Triclinic In2GaAlSe4S2 from first principles

In2GaAlSe4S2 was built from In2GaAlO6 (R3; itself made from In2O3 by substitution) by replacing O by Se, then replacing 33.3% of the Se by S in an ordered pattern.

We optimised the atoms and lattice with plane-wave PBE in GPAW. For comparison we relaxed it with the machine-learned potential PET-OMat-S and r2SCAN (our DFT code).

Computing times, on virtual CPUs of a shared Intel Xeon (Granite Rapids) server
Method | k-points | One run
PBE (GPAW) | 6×6×6 | 4.5 min on 8 CPUs
r2SCAN (our DFT code) | 6×6×6 | not given
PET-OMat-S | n/a | under 1 s on 1 CPU
One run is the wall time to compute the 10-atom cell from scratch, at fixed geometry with those k-points, plus any analysis of its bands, orbitals and charges, which differs between methods.

The formation energy's elemental references include the S8 molecule. In r2SCAN, the valence edge lies off the points of symmetry and was only roughly located, which at times puts the hole mass 10% or more off.

The crystal is triclinic (P1). Its primitive cell in extended XYZ format, in Å:
10
Lattice="-6.0424 -1.9188 -3.3671 -5.9729 -1.901 3.2313 -6.0175 3.8506 -0.0525" pbc="T T T"
Se -10.525 -2.071 -1.416
Se -10.414 -0.104 2.282
Se -7.552 -2.155 0.97
Se -7.574 0.122 -2.512
S -10.444 2.19 -1.263
S -7.623 2.041 1.308
Al -15.225 -0.008 -0.098
Ga -2.786 -0.13 0.02
In -6.537 0.14 -0.052
In -11.483 0.129 -0.181

Band gap (eV): PBE gives 0.00, r2SCAN gives 0.52
Formation energy (eV/atom): PBE gives −0.563, PET-OMat-S gives −0.543, r2SCAN gives −0.719
Volume per atom (Å³): PBE gives 22.85, PET-OMat-S gives 22.93, r2SCAN gives 22.20
Bulk modulus (GPa): PET-OMat-S gives 63
Harmonic-mean electron mass (m_e): r2SCAN gives 0.071
Harmonic-mean hole mass (m_e): r2SCAN gives 0.60

It has no band gap in PBE.

At 0 K, PET-OMat-S finds no imaginary vibration in a supercell of 80 atoms. Its PBE energy of mixing from In2GaAlSe6 and In2GaAlS6 in the R3 structure is +9 meV/atom.